Relaxed structures from a DFT study of interstitial Au in SnO (P4/nmm)

They can include metastable forms and reference structures, such as a clean host or a free molecule. Learned potentials proposed many of the starting structures, and made any amorphous part.

A periodic cell (AuO24Sn24, charge +3), relaxed in r2SCAN+rVV10:
49
Lattice="7.5891 -3.7946 4.7668 3.7946 7.5891 -4.7668 -3.7946 7.5891 4.7668" pbc="T T T"
Sn 2.856 2.917 -1.358
Sn 2.903 6.638 -1.123
Sn 2.893 10.429 -1.113
Sn 6.606 6.583 -0.75
O 4.759 2.841 -0.16
O 0.888 2.868 -0.238
O 8.545 2.84 0.012
O 2.859 4.676 -0.047
O 0.971 6.603 -0.03
O 2.892 8.527 0.005
O 0.991 10.441 0.011
O 6.663 4.7 0.141
O 4.714 6.579 0.217
O 8.529 6.644 0.174
O 4.698 10.491 0.197
O 6.638 8.552 0.447
Sn 0.883 0.978 0.736
Sn 4.804 0.945 0.791
Sn 0.965 4.694 1.079
Sn 0.988 8.52 1.137
Sn 0.959 12.386 1.106
Sn 4.662 4.603 1.214
Sn 8.613 4.679 1.226
Sn 4.649 8.536 1.34
Au 2.794 0.952 2.381
Sn -0.95 6.575 3.434
Sn 6.485 -0.862 3.541
Sn 6.558 10.377 3.525
Sn 6.614 2.838 3.648
Sn 2.914 6.559 3.553
Sn 6.687 6.614 3.62
Sn 2.908 10.497 3.562
Sn 2.825 2.906 4.014
O -0.94 8.544 4.336
O 6.587 -2.829 4.626
O 0.94 6.638 4.604
O -2.887 6.658 4.576
O 2.889 8.52 4.642
O -0.949 4.801 4.719
O 4.768 6.619 4.748
O 6.655 8.533 4.731
O 6.604 0.946 4.77
O 6.686 4.73 4.778
O 4.748 2.871 4.932
O 2.846 4.786 4.91
Sn 4.763 8.522 5.88
Sn 4.824 4.812 5.98
Sn 0.85 4.874 5.967
Sn 4.833 0.952 6.084

A periodic cell (AuO24Sn24, charge +1), relaxed in r2SCAN+rVV10:
49
Lattice="7.5891 -3.7946 4.7668 3.7946 7.5891 -4.7668 -3.7946 7.5891 4.7668" pbc="T T T"
Sn 2.876 2.998 -1.453
Sn 2.906 6.643 -1.1
Sn 2.924 10.397 -1.101
Sn 6.595 6.657 -0.669
O 0.914 2.898 -0.331
O 4.764 2.895 -0.231
O 2.865 4.694 -0.048
O 0.969 6.609 -0.009
O 2.874 8.511 0.046
O 0.988 10.435 0.002
O 6.659 4.721 0.153
O 8.552 6.628 0.217
O 4.69 6.583 0.284
O 4.688 10.458 0.287
Sn 0.986 0.982 0.604
O 6.608 8.514 0.613
Sn 4.728 0.973 0.708
Sn 0.971 12.41 1.047
Sn 0.98 4.664 1.077
Sn 4.661 4.587 1.222
Sn 8.628 4.67 1.235
Sn 0.977 8.525 1.16
Sn 4.591 8.518 1.44
Au 2.788 0.951 2.38
Sn -0.887 6.541 3.334
Sn 6.472 -0.85 3.538
Sn 2.909 6.54 3.54
Sn 6.557 10.393 3.491
Sn 2.906 10.537 3.529
Sn 6.677 6.603 3.634
Sn 6.6 2.831 3.699
Sn 2.82 2.801 4.124
O -0.922 8.574 4.158
O -2.847 6.639 4.461
O 6.611 -2.841 4.624
O 0.961 6.624 4.569
O 2.858 8.543 4.609
O -0.929 4.782 4.682
O 6.633 8.546 4.706
O 6.607 0.933 4.806
O 6.657 4.741 4.826
O 4.75 6.624 4.758
O 4.747 10.447 4.75
O 2.841 4.755 4.908
O 4.763 2.85 5.028
Sn 4.724 8.545 5.859
Sn 4.787 4.821 6.021
Sn 0.842 4.887 5.975
Sn 4.866 0.906 6.179

A periodic cell (AuO24Sn24, charge +2, atomic moments summing to 0.8 μB), relaxed in r2SCAN+rVV10:
49
Lattice="7.5891 -3.7946 4.7668 3.7946 7.5891 -4.7668 -3.7946 7.5891 4.7668" pbc="T T T"
Sn 2.872 2.951 -1.404
Sn 2.907 6.642 -1.114
Sn 2.911 10.413 -1.106
Sn 6.604 6.62 -0.714
O 0.901 2.878 -0.287
O 4.768 2.866 -0.185
O 2.862 4.681 -0.05
O 8.538 2.847 0.001
O 0.974 6.605 -0.021
O 2.886 8.517 0.022
O 0.995 10.44 0.005
O 6.664 4.715 0.148
O 4.705 6.577 0.248
O 8.544 6.638 0.193
O 4.689 10.472 0.247
O 6.62 8.531 0.534
Sn 0.932 0.977 0.669
Sn 4.768 0.955 0.761
Sn 0.974 4.678 1.073
Sn 0.987 8.524 1.141
Sn 0.968 12.402 1.069
Sn 4.659 4.596 1.223
Sn 8.623 4.675 1.227
Sn 4.618 8.522 1.391
Au 2.765 0.955 2.382
Sn -0.908 6.563 3.383
Sn 6.482 -0.849 3.539
Sn 2.907 6.552 3.549
Sn 6.555 10.381 3.514
Sn 6.684 6.608 3.635
Sn 2.904 10.514 3.55
Sn 6.608 2.835 3.676
Sn 2.817 2.855 4.07
O -0.927 8.56 4.25
O -2.865 6.653 4.508
O 6.599 -2.834 4.62
O 0.954 6.63 4.593
O 2.871 8.529 4.63
O -0.936 4.795 4.694
O 6.642 8.539 4.722
O 6.606 0.944 4.788
O 6.676 4.734 4.803
O 4.755 6.623 4.75
O 2.836 4.77 4.911
O 4.751 2.862 4.976
Sn 4.743 8.533 5.871
Sn 4.806 4.819 5.992
Sn 0.839 4.878 5.973
Sn 4.847 0.933 6.127

A periodic cell (AuO50Sn50, charge +1), relaxed in r2SCAN+rVV10:
101
Lattice="0 -11.3837 4.7668 -7.5891 3.7946 9.5336 -11.3837 3.7946 -4.7668" pbc="T T T"
Sn -12.351 -0.931 -1.14
Sn -8.554 -0.904 -1.13
Sn -12.264 2.836 -1.063
Sn -8.54 2.854 -0.635
O -10.468 -4.716 -0.308
O -8.555 -2.859 -0.105
O -12.36 -2.856 -0.041
O -4.761 -2.841 -0.033
O -10.44 -0.976 0.025
O -6.668 -0.969 0.04
O -2.869 -0.944 -0.047
O -14.205 2.818 0.011
O -12.322 0.914 0.069
O -4.771 0.931 0.068
O -8.543 0.924 0.175
O -10.46 2.806 0.293
Sn -10.43 -6.637 0.612
Sn -10.424 -2.933 1.064
Sn -6.688 -2.921 1.082
Sn -2.861 -2.833 1.123
Sn -2.818 0.938 1.116
Sn -14.231 0.936 1.198
Sn -14.23 4.714 1.167
Sn -10.505 0.831 1.304
Sn -6.587 0.841 1.315
Au -8.621 -6.668 2.39
Sn -1.071 -8.462 3.465
Sn -12.347 -0.972 3.628
Sn -4.732 -0.98 3.642
Sn -16.114 2.846 3.603
Sn -12.349 2.84 3.623
Sn -8.563 2.829 3.64
Sn -4.84 -8.519 3.719
Sn -12.263 -4.788 3.686
Sn -4.808 -4.77 3.723
Sn -8.554 -0.991 3.654
Sn -8.537 -4.777 4.109
O -18.049 6.621 4.459
O -0.978 -10.431 4.577
O -2.877 -8.545 4.747
O -16.128 4.777 4.676
O -12.342 4.777 4.734
O -12.3 -6.667 4.842
O -14.206 -4.779 4.755
O -2.868 -4.753 4.792
O -12.334 -2.857 4.796
O -4.756 -2.84 4.834
O -10.452 -0.966 4.79
O -6.654 -0.963 4.785
O -14.236 -0.949 4.78
O -12.344 0.936 4.762
O -8.566 0.926 4.76
O -4.74 0.909 4.79
O -16.124 0.982 4.777
O -10.459 2.849 4.793
O -6.654 2.822 4.759
O -14.23 2.88 4.784
O -4.767 -6.648 4.886
O -8.546 -2.85 4.932
O -10.461 -4.749 5.04
O -6.629 -8.56 5.075
O -6.621 -4.743 5.058
O -8.537 -6.65 5.395
Sn -18.016 4.824 5.821
Sn -14.26 4.824 5.85
Sn -2.822 -6.656 5.944
Sn -14.241 -2.868 5.898
Sn -10.457 0.946 5.917
Sn -6.661 0.937 5.916
Sn -14.224 0.972 5.923
Sn -10.511 -2.778 6.048
Sn -6.59 -2.764 6.062
Sn -10.549 -6.664 6.214
Sn -6.532 -6.644 6.245
Sn -16.123 -4.851 8.076
Sn -16.135 -0.827 8.064
Sn -8.644 2.776 8.22
Sn -12.275 -4.766 8.282
Sn -12.282 -0.867 8.261
Sn -4.728 -8.58 8.39
Sn -8.539 -4.706 8.417
Sn -4.738 -4.723 8.401
Sn -8.535 -0.942 8.361
Sn -12.382 2.871 8.381
O -16.145 -2.835 8.909
O -14.241 -4.74 9.284
O -14.254 -0.916 9.271
O -12.349 -2.808 9.419
O -4.743 -6.663 9.508
O -8.558 -6.629 9.537
O -10.45 -4.702 9.538
O -10.449 -0.926 9.495
O -6.638 -0.908 9.517
O -8.566 0.972 9.482
O -6.641 -4.718 9.55
O -8.551 -2.812 9.554
Sn -14.287 -2.826 10.23
Sn -10.469 -6.618 10.681
Sn -6.652 -6.646 10.65
Sn -10.479 -2.802 10.662
Sn -6.646 -2.796 10.687

A periodic cell (AuO24Sn24, charge +2, net moment 1 μB), relaxed in HSE06:
49
Lattice="7.5891 -3.7946 4.7668 3.7946 7.5891 -4.7668 -3.7946 7.5891 4.7668" pbc="T T T"
Sn 2.869 2.949 -1.388
Sn 2.902 6.636 -1.106
Sn 2.906 10.417 -1.099
Sn 6.605 6.624 -0.699
O 0.895 2.877 -0.281
O 4.772 2.866 -0.185
O 8.539 2.845 0.008
O 2.859 4.681 -0.044
O 0.971 6.606 -0.025
O 2.884 8.518 0.016
O 0.993 10.436 0.003
O 6.668 4.721 0.133
O 4.704 6.579 0.241
O 8.542 6.636 0.195
O 4.691 10.476 0.236
O 6.625 8.532 0.54
Sn 0.934 0.976 0.654
Sn 4.764 0.959 0.752
Sn 0.967 4.684 1.06
Sn 0.986 8.521 1.128
Sn 0.965 12.397 1.059
Sn 4.662 4.603 1.204
Sn 8.617 4.678 1.22
Sn 4.624 8.527 1.372
Au 2.771 0.951 2.384
Sn -0.914 6.568 3.398
Sn 6.556 10.384 3.526
Sn 6.48 -0.858 3.557
Sn 2.908 6.558 3.566
Sn 6.683 6.606 3.64
Sn 2.907 10.508 3.566
Sn 6.608 2.84 3.679
Sn 2.823 2.853 4.081
O -0.925 8.561 4.246
O -2.87 6.652 4.513
O 6.602 -2.839 4.64
O 0.954 6.636 4.594
O 2.866 8.529 4.646
O -0.934 4.797 4.701
O 6.64 8.538 4.718
O 6.604 0.946 4.776
O 6.673 4.736 4.803
O 4.755 6.618 4.755
O 2.844 4.763 4.896
O 4.752 2.862 4.975
Sn 4.748 8.53 5.866
Sn 4.806 4.813 5.988
Sn 0.849 4.876 5.956
Sn 4.848 0.933 6.113

A periodic cell (AuO24Sn24, charge +1), relaxed in HSE06:
49
Lattice="7.5891 -3.7946 4.7668 3.7946 7.5891 -4.7668 -3.7946 7.5891 4.7668" pbc="T T T"
Sn 2.876 2.981 -1.435
Sn 2.903 6.651 -1.094
Sn 2.923 10.391 -1.091
Sn 6.6 6.66 -0.656
O 0.919 2.885 -0.317
O 4.768 2.887 -0.221
O 2.862 4.696 -0.061
O 0.968 6.608 -0.011
O 0.986 10.435 -0.002
O 6.655 4.739 0.134
O 2.872 8.511 0.054
O 8.549 6.627 0.213
O 4.698 6.584 0.27
O 4.697 10.455 0.275
Sn 0.99 0.977 0.595
O 6.609 8.512 0.625
Sn 4.726 0.97 0.699
Sn 0.977 12.41 1.035
Sn 0.987 4.665 1.064
Sn 0.973 8.525 1.143
Sn 4.653 4.596 1.2
Sn 8.62 4.675 1.221
Sn 4.605 8.516 1.421
Au 2.791 0.946 2.382
Sn -0.888 6.55 3.351
Sn 6.562 10.396 3.518
Sn 2.9 10.534 3.546
Sn 6.485 -0.849 3.561
Sn 2.906 6.549 3.555
Sn 6.598 2.826 3.708
Sn 6.673 6.606 3.65
Sn 2.824 2.801 4.135
O -0.919 8.572 4.15
O -2.846 6.646 4.467
O 0.965 6.63 4.57
O 2.842 8.548 4.631
O 6.628 -2.841 4.65
O -0.926 4.781 4.676
O 6.632 8.55 4.713
O 6.61 0.933 4.81
O 6.654 4.741 4.822
O 4.742 6.629 4.763
O 4.742 10.451 4.753
O 2.84 4.741 4.882
O 4.753 2.847 5.022
Sn 4.724 8.55 5.855
Sn 4.782 4.816 5.997
Sn 0.841 4.88 5.951
Sn 4.856 0.906 6.161

A periodic cell (AuO24Sn24, charge +3), relaxed in HSE06:
49
Lattice="7.5891 -3.7946 4.7668 3.7946 7.5891 -4.7668 -3.7946 7.5891 4.7668" pbc="T T T"
Sn 2.856 2.911 -1.338
Sn 2.899 6.633 -1.116
Sn 2.886 10.433 -1.103
Sn 6.605 6.579 -0.745
O 4.766 2.837 -0.153
O 0.883 2.867 -0.231
O 8.544 2.835 0.019
O 2.859 4.671 -0.04
O 0.971 6.603 -0.036
O 2.895 8.527 -0.001
O 0.992 10.436 0.01
O 6.667 4.702 0.122
O 4.716 6.578 0.209
O 8.521 6.644 0.171
O 4.695 10.495 0.191
O 6.638 8.55 0.441
Sn 0.882 0.981 0.726
Sn 4.809 0.945 0.789
Sn 0.957 4.702 1.063
Sn 0.99 8.517 1.119
Sn 0.956 12.38 1.087
Sn 4.664 4.608 1.201
Sn 8.602 4.679 1.22
Sn 4.654 8.536 1.326
Au 2.792 0.951 2.381
Sn -0.949 6.586 3.451
Sn 6.562 10.38 3.547
Sn 6.487 -0.866 3.563
Sn 2.914 6.567 3.564
Sn 6.69 6.611 3.632
Sn 2.911 10.485 3.572
Sn 6.618 2.846 3.652
Sn 2.82 2.906 4.024
O -0.935 8.547 4.345
O 0.942 6.644 4.609
O -2.887 6.665 4.58
O 6.587 -2.829 4.65
O -0.945 4.809 4.721
O 4.769 6.614 4.75
O 2.887 8.517 4.658
O 6.653 8.531 4.727
O 6.599 0.952 4.759
O 6.685 4.729 4.779
O 4.742 2.875 4.922
O 2.851 4.782 4.893
Sn 4.77 8.516 5.878
Sn 4.827 4.808 5.969
Sn 0.857 4.873 5.953
Sn 4.828 0.957 6.061

A periodic cell (AuO24Sn24, charge +2, net moment 1 μB), relaxed in DD-RSH-CAM:
49
Lattice="7.5891 -3.7946 4.7668 3.7946 7.5891 -4.7668 -3.7946 7.5891 4.7668" pbc="T T T"
Sn 2.866 2.939 -1.36
Sn 2.896 6.638 -1.088
Sn 2.901 10.418 -1.082
Sn 6.608 6.615 -0.697
O 0.892 2.872 -0.265
O 4.774 2.863 -0.177
O 8.541 2.843 0.003
O 2.856 4.681 -0.042
O 0.969 6.607 -0.021
O 2.88 8.519 0.022
O 0.99 10.435 0.001
O 6.671 4.721 0.126
O 4.708 6.58 0.227
O 8.54 6.635 0.187
O 4.695 10.478 0.222
O 6.626 8.532 0.512
Sn 0.925 0.973 0.653
Sn 4.773 0.959 0.747
Sn 0.965 4.688 1.046
Sn 0.962 12.393 1.043
Sn 0.981 8.523 1.114
Sn 4.664 4.61 1.182
Sn 8.616 4.678 1.198
Sn 4.635 8.528 1.345
Au 2.769 0.951 2.383
Sn -0.916 6.575 3.424
Sn 6.561 10.383 3.542
Sn 6.486 -0.862 3.577
Sn 2.908 6.56 3.586
Sn 2.906 10.505 3.584
Sn 6.61 2.841 3.695
Sn 6.681 6.607 3.655
Sn 2.826 2.863 4.084
O -0.927 8.56 4.274
O -2.873 6.653 4.522
O 6.603 -2.842 4.642
O 0.955 6.639 4.601
O -0.935 4.798 4.704
O 2.867 8.529 4.65
O 6.639 8.537 4.716
O 6.604 0.946 4.775
O 6.673 4.738 4.801
O 4.756 6.618 4.758
O 2.847 4.764 4.892
O 4.751 2.865 4.968
Sn 4.75 8.53 5.85
Sn 0.853 4.871 5.936
Sn 4.808 4.811 5.97
Sn 4.841 0.934 6.088

A periodic cell (AuO24Sn24, charge +1), relaxed in DD-RSH-CAM:
49
Lattice="7.5891 -3.7946 4.7668 3.7946 7.5891 -4.7668 -3.7946 7.5891 4.7668" pbc="T T T"
Sn 2.87 2.972 -1.406
Sn 2.899 6.645 -1.071
Sn 2.918 10.399 -1.074
Sn 6.603 6.643 -0.662
O 0.911 2.883 -0.305
O 4.77 2.885 -0.219
O 2.858 4.694 -0.05
O 0.966 6.61 -0.008
O 2.869 8.513 0.05
O 0.983 10.437 -0.001
O 6.657 4.729 0.136
O 8.549 6.625 0.211
O 4.702 6.582 0.264
O 4.701 10.461 0.266
Sn 0.97 0.976 0.61
O 6.611 8.513 0.59
Sn 4.745 0.969 0.696
Sn 0.972 12.406 1.027
Sn 0.978 4.671 1.053
Sn 0.973 8.527 1.126
Sn 4.655 4.598 1.182
Sn 8.622 4.673 1.202
Sn 4.612 8.52 1.392
Au 2.793 0.951 2.378
Sn -0.894 6.555 3.376
Sn 6.563 10.389 3.528
Sn 6.483 -0.85 3.575
Sn 2.911 6.548 3.571
Sn 2.903 10.53 3.562
Sn 6.6 2.828 3.723
Sn 6.673 6.608 3.665
Sn 2.826 2.819 4.124
O -0.925 8.57 4.182
O -2.853 6.646 4.479
O 6.618 -2.846 4.64
O 0.969 6.629 4.572
O 2.855 8.545 4.62
O -0.931 4.783 4.687
O 6.633 8.549 4.712
O 4.745 10.448 4.75
O 6.607 0.935 4.806
O 6.654 4.743 4.819
O 4.747 6.627 4.764
O 2.846 4.749 4.891
O 4.754 2.852 5.016
Sn 4.73 8.547 5.836
Sn 0.843 4.878 5.938
Sn 4.79 4.817 5.984
Sn 4.849 0.911 6.139

A periodic cell (AuO24Sn24, charge +3), relaxed in DD-RSH-CAM:
49
Lattice="7.5891 -3.7946 4.7668 3.7946 7.5891 -4.7668 -3.7946 7.5891 4.7668" pbc="T T T"
Sn 2.854 2.903 -1.313
Sn 2.894 6.634 -1.098
Sn 2.883 10.434 -1.086
Sn 6.608 6.573 -0.739
O 0.881 2.864 -0.219
O 4.768 2.835 -0.148
O 8.546 2.833 0.015
O 2.855 4.671 -0.038
O 0.968 6.605 -0.032
O 2.892 8.528 0.005
O 0.99 10.435 0.007
O 6.67 4.701 0.116
O 4.719 6.578 0.197
O 8.52 6.643 0.165
O 4.697 10.497 0.18
O 6.64 8.55 0.422
Sn 0.877 0.978 0.72
Sn 4.813 0.945 0.783
Sn 0.954 4.704 1.048
Sn 0.986 8.52 1.104
Sn 0.953 12.377 1.069
Sn 4.666 4.614 1.18
Sn 8.601 4.679 1.2
Sn 4.662 8.537 1.301
Au 2.791 0.951 2.382
Sn -0.949 6.593 3.475
Sn 6.491 -0.87 3.583
Sn 2.915 6.57 3.585
Sn 6.688 6.612 3.646
Sn 6.565 10.38 3.563
Sn 2.91 10.482 3.591
Sn 6.618 2.847 3.669
Sn 2.824 2.912 4.032
O -0.936 8.546 4.364
O 0.943 6.646 4.615
O -2.889 6.666 4.584
O 6.588 -2.833 4.653
O -0.946 4.81 4.723
O 2.887 8.517 4.663
O 6.651 8.531 4.726
O 6.598 0.952 4.758
O 6.685 4.732 4.779
O 4.77 6.614 4.753
O 4.742 2.878 4.92
O 2.854 4.783 4.89
Sn 0.861 4.869 5.932
Sn 4.77 8.517 5.862
Sn 4.821 0.957 6.038
Sn 4.827 4.807 5.952
